Relaxed structures: YScGa6

In YScGa6, every Ga atom was replaced by Mg, Al or Sn. Each began in the structure of YScGa6, and the atoms and the lattice relaxed within its symmetry.

YScGa6 (P4/mmm), relaxed in N12 (VASP):
{"group": "P4/mmm", "cell": {"a": 4.119, "c": 8.222}, "sites": [["Ga", "1c", 0.5, 0.5, 0], ["Ga", "1d", 0.5, 0.5, 0.5], ["Ga", "4i", 0, 0.5, 0.2596], ["Sc", "1b", 0, 0, 0.5], ["Y", "1a", 0, 0, 0]]}

YScMg6 (P4/mmm), relaxed in PBEsol (VASP):
{"group": "P4/mmm", "cell": {"a": 4.563, "c": 9.075}, "sites": [["Mg", "1c", 0.5, 0.5, 0], ["Mg", "1d", 0.5, 0.5, 0.5], ["Mg", "4i", 0, 0.5, 0.2579], ["Sc", "1b", 0, 0, 0.5], ["Y", "1a", 0, 0, 0]]}

YScMg6 (P4/mmm), relaxed in N12 (VASP):
{"group": "P4/mmm", "cell": {"a": 4.541, "c": 8.997}, "sites": [["Mg", "1c", 0.5, 0.5, 0], ["Mg", "1d", 0.5, 0.5, 0.5], ["Mg", "4i", 0, 0.5, 0.2578], ["Sc", "1b", 0, 0, 0.5], ["Y", "1a", 0, 0, 0]]}

YScAl6 (P4/mmm), relaxed in PBEsol (VASP):
{"group": "P4/mmm", "cell": {"a": 4.15, "c": 8.285}, "sites": [["Al", "1c", 0.5, 0.5, 0], ["Al", "1d", 0.5, 0.5, 0.5], ["Al", "4i", 0, 0.5, 0.2583], ["Sc", "1b", 0, 0, 0.5], ["Y", "1a", 0, 0, 0]]}

YScAl6 (P4/mmm), relaxed in N12 (VASP):
{"group": "P4/mmm", "cell": {"a": 4.182, "c": 8.349}, "sites": [["Al", "1c", 0.5, 0.5, 0], ["Al", "1d", 0.5, 0.5, 0.5], ["Al", "4i", 0, 0.5, 0.2589], ["Sc", "1b", 0, 0, 0.5], ["Y", "1a", 0, 0, 0]]}

YScSn6 (P4/mmm), relaxed in PBEsol (VASP):
{"group": "P4/mmm", "cell": {"a": 4.626, "c": 9.117}, "sites": [["Sc", "1b", 0, 0, 0.5], ["Sn", "1c", 0.5, 0.5, 0], ["Sn", "1d", 0.5, 0.5, 0.5], ["Sn", "4i", 0, 0.5, 0.2575], ["Y", "1a", 0, 0, 0]]}

YScSn6 (P4/mmm), relaxed in N12 (VASP):
{"group": "P4/mmm", "cell": {"a": 4.613, "c": 9.066}, "sites": [["Sc", "1b", 0, 0, 0.5], ["Sn", "1c", 0.5, 0.5, 0], ["Sn", "1d", 0.5, 0.5, 0.5], ["Sn", "4i", 0, 0.5, 0.2577], ["Y", "1a", 0, 0, 0]]}

YScAl6 (P4/mmm), held on the lattice of YScGa6, relaxed in r2SCAN (VASP):
{"group": "P4/mmm", "cell": {"a": 4.164, "c": 8.316}, "sites": [["Al", "1c", 0.5, 0.5, 0], ["Al", "1d", 0.5, 0.5, 0.5], ["Al", "4i", 0, 0.5, 0.2586], ["Sc", "1b", 0, 0, 0.5], ["Y", "1a", 0, 0, 0]]}

YScAl6 (P4/mmm), held on the lattice of YScGa6, relaxed in PBEsol (VASP):
{"group": "P4/mmm", "cell": {"a": 4.131, "c": 8.244}, "sites": [["Al", "1c", 0.5, 0.5, 0], ["Al", "1d", 0.5, 0.5, 0.5], ["Al", "4i", 0, 0.5, 0.2582], ["Sc", "1b", 0, 0, 0.5], ["Y", "1a", 0, 0, 0]]}

YScAl6 (P4/mmm), held on the lattice of YScGa6, relaxed in N12 (VASP):
{"group": "P4/mmm", "cell": {"a": 4.119, "c": 8.222}, "sites": [["Al", "1c", 0.5, 0.5, 0], ["Al", "1d", 0.5, 0.5, 0.5], ["Al", "4i", 0, 0.5, 0.2592], ["Sc", "1b", 0, 0, 0.5], ["Y", "1a", 0, 0, 0]]}
